Relaxed structures: WMoN2

Biaxial strain was applied to WMoN2 in the (11-20) plane. Positive strain is tensile. The atoms and the rest of the lattice relaxed, so that the only stress is the imposed one.

WMoN2 (P-3m1), unstable to distortion according to a learned potential, relaxed in r2SCAN (VASP):
{"group": "P-3m1", "cell": {"a": 2.847, "c": 17.208}, "sites": [["Mo", "1a", 0, 0, 0], ["Mo", "2c", 0, 0, 0.1648], ["N", "2d", "1/3", "2/3", 0.0829], ["N", "2d", "1/3", "2/3", 0.4162], ["N", "2d", "1/3", "2/3", 0.7501], ["W", "1b", 0, 0, 0.5], ["W", "2c", 0, 0, 0.3316]]}

WMoN2 (P-3m1), unstable to distortion according to a learned potential, relaxed in PBE (VASP):
{"group": "P-3m1", "cell": {"a": 2.859, "c": 17.233}, "sites": [["Mo", "1a", 0, 0, 0], ["Mo", "2c", 0, 0, 0.1646], ["N", "2d", "1/3", "2/3", 0.0828], ["N", "2d", "1/3", "2/3", 0.4161], ["N", "2d", "1/3", "2/3", 0.7504], ["W", "1b", 0, 0, 0.5], ["W", "2c", 0, 0, 0.3314]]}

WMoN2 (P-3m1), +1% biaxial strain in the (11-20) plane, relaxed in r2SCAN (VASP):
{"group": "C2/m", "cell": {"a": 4.98, "b": 2.825, "c": 17.38, "beta": 90.0}, "sites": [["Mo", "2a", 0, 0, 0], ["Mo", "4i", 0.0002, 0, 0.1647], ["N", "4i", 0.1688, 0.5, 0.917], ["N", "4i", 0.1692, 0.5, 0.25], ["N", "4i", 0.1695, 0.5, 0.5837], ["W", "2c", 0, 0, 0.5], ["W", "4i", 0.0002, 0, 0.6685]]}

WMoN2 (P-3m1), +1% biaxial strain in the (11-20) plane, relaxed in PBE (VASP):
{"group": "C2/m", "cell": {"a": 5.001, "b": 2.838, "c": 17.406, "beta": 90.0}, "sites": [["Mo", "2a", 0, 0, 0], ["Mo", "4i", 0.0002, 0, 0.1646], ["N", "4i", 0.1686, 0.5, 0.9171], ["N", "4i", 0.169, 0.5, 0.2497], ["N", "4i", 0.1693, 0.5, 0.5838], ["W", "2c", 0, 0, 0.5], ["W", "4i", 0.0002, 0, 0.6686]]}

WMoN2 (P-3m1), +2% biaxial strain in the (11-20) plane, relaxed in r2SCAN (VASP):
{"group": "C2/m", "cell": {"a": 5.029, "b": 2.806, "c": 17.553, "beta": 90.0}, "sites": [["Mo", "2a", 0, 0, 0], ["Mo", "4i", 0.0004, 0, 0.1647], ["N", "4i", 0.1705, 0.5, 0.9169], ["N", "4i", 0.1713, 0.5, 0.2503], ["N", "4i", 0.1717, 0.5, 0.5836], ["W", "2c", 0, 0, 0.5], ["W", "4i", 0.0004, 0, 0.6685]]}

WMoN2 (P-3m1), +2% biaxial strain in the (11-20) plane, relaxed in PBE (VASP):
{"group": "C2/m", "cell": {"a": 5.051, "b": 2.819, "c": 17.578, "beta": 90.0}, "sites": [["Mo", "2a", 0, 0, 0], ["Mo", "4i", 0.0005, 0, 0.1645], ["N", "4i", 0.1702, 0.5, 0.917], ["N", "4i", 0.1711, 0.5, 0.25], ["N", "4i", 0.1715, 0.5, 0.5837], ["W", "2c", 0, 0, 0.5], ["W", "4i", 0.0004, 0, 0.6687]]}

WMoN2 (P-3m1), +3% biaxial strain in the (11-20) plane, relaxed in r2SCAN (VASP):
{"group": "C2/m", "cell": {"a": 5.079, "b": 2.788, "c": 17.725, "beta": 90.0}, "sites": [["Mo", "2a", 0, 0, 0], ["Mo", "4i", 0.0007, 0, 0.1646], ["N", "4i", 0.172, 0.5, 0.9168], ["N", "4i", 0.1731, 0.5, 0.2507], ["N", "4i", 0.1737, 0.5, 0.5834], ["W", "2c", 0, 0, 0.5], ["W", "4i", 0.0009, 0, 0.6685]]}

WMoN2 (P-3m1), +3% biaxial strain in the (11-20) plane, relaxed in PBE (VASP):
{"group": "C2/m", "cell": {"a": 5.1, "b": 2.801, "c": 17.75, "beta": 90.0}, "sites": [["Mo", "2a", 0, 0, 0], ["Mo", "4i", 0.0008, 0, 0.1644], ["N", "4i", 0.1716, 0.5, 0.9169], ["N", "4i", 0.1728, 0.5, 0.2504], ["N", "4i", 0.1735, 0.5, 0.5835], ["W", "2c", 0, 0, 0.5], ["W", "4i", 0.0011, 0, 0.6687]]}

WMoN2 (P-3m1), +3% biaxial strain in the (11-20) plane, other dimensions held, relaxed in r2SCAN (VASP):
{"group": "C2/m", "cell": {"a": 5.079, "b": 2.847, "c": 17.725, "beta": 90.0}, "sites": [["Mo", "2a", 0, 0, 0], ["Mo", "4i", 0.0004, 0, 0.1645], ["N", "4i", 0.1696, 0.5, 0.9167], ["N", "4i", 0.1705, 0.5, 0.2511], ["N", "4i", 0.1708, 0.5, 0.5834], ["W", "2c", 0, 0, 0.5], ["W", "4i", 0.0005, 0, 0.6685]]}

WMoN2 (P-3m1), +3% biaxial strain in the (11-20) plane, other dimensions held, relaxed in PBE (VASP):
{"group": "C2/m", "cell": {"a": 5.1, "b": 2.859, "c": 17.75, "beta": 90.0}, "sites": [["Mo", "2a", 0, 0, 0], ["Mo", "4i", 0.0005, 0, 0.1644], ["N", "4i", 0.1694, 0.5, 0.9168], ["N", "4i", 0.1702, 0.5, 0.2507], ["N", "4i", 0.1707, 0.5, 0.5834], ["W", "2c", 0, 0, 0.5], ["W", "4i", 0.0005, 0, 0.6687]]}
